Relaxed structures: PdNiAuZn

In PdNiAuZn, every Pd atom was replaced by Cu, Rh or Pt. Each began in the structure of PdNiAuZn, and the atoms and the lattice relaxed within its symmetry.

CuNiAuZn (F-43m), held on the lattice of PdNiAuZn, spin-polarized, relaxed in PBEsol (VASP):
{"group": "F-43m", "cell": {"a": 6.031}, "sites": [["Au", "4a", 0, 0, 0], ["Cu", "4b", 0, 0, 0.5], ["Ni", "4d", 0.25, 0.25, 0.75], ["Zn", "4c", 0.25, 0.25, 0.25]]}
